Relaxed structures: HfZrCN

One point defect at a time was put into HfZrCN: C vacancy; N vacancy; H interstitial. The perfect cell has 28 atoms. Its lattice was held, and the atoms relaxed.

A neutral C vacancy in HfZrCN (R3m), 28-atom cell, relaxed in PBEsol:
{"group": "R3", "cell": {"a": 8.577, "c": 15.901}, "sites": [["C", "9b", 0.049, 0.2403, 0.3115], ["C", "9b", 0.1419, 0.7154, 0.644], ["Hf", "3a", 0, 0, 0.3912], ["Hf", "9b", 0.0465, 0.2379, 0.0581], ["Hf", "9b", 0.1339, 0.714, 0.3957], ["N", "3a", 0, 0, 0.1413], ["N", "9b", 0.0465, 0.2383, 0.8079], ["N", "9b", 0.1406, 0.713, 0.1409], ["Zr", "3a", 0, 0, 0.8944], ["Zr", "9b", 0.0464, 0.2454, 0.5571], ["Zr", "9b", 0.1425, 0.7141, 0.8944]]}

A neutral H interstitial in HfZrCN (R3m), 28-atom cell, relaxed in PBEsol:
29
Lattice="1.621 -4.6793 -5.3004 3.2419 3.7434 -5.3004 4.8629 -0.9359 5.3004" pbc="T T T"
H 3.942 -2.291 -7.578
Zr 4.906 -0.889 -6.577
N 3.242 -1.893 -5.257
N 6.489 -1.883 -5.264
N 3.239 3.719 -5.261
N 4.865 0.922 -5.249
Hf 8.062 -2.796 -4.023
Hf 1.62 -2.822 -3.938
Hf 4.854 -2.825 -3.941
Hf 3.229 -0.037 -3.948
Hf 6.487 -0.011 -3.936
Hf 4.877 2.791 -3.947
C 3.246 -3.755 -2.657
C 6.49 -3.766 -2.664
C 1.62 -0.961 -2.654
C 4.863 -0.952 -2.657
C 8.109 -0.96 -2.661
C 3.272 1.833 -2.667
C 6.48 1.855 -2.653
Zr 4.867 -4.69 -1.333
Zr 3.25 -1.887 -1.318
Zr 6.494 -1.892 -1.327
Zr 1.577 0.854 -1.28
Zr 4.866 0.902 -1.316
Zr 8.098 0.908 -1.332
N 4.869 -2.825 0.04
N 3.243 -0.022 0.044
N 6.481 -0.025 0.039
Hf 4.86 -0.954 1.353
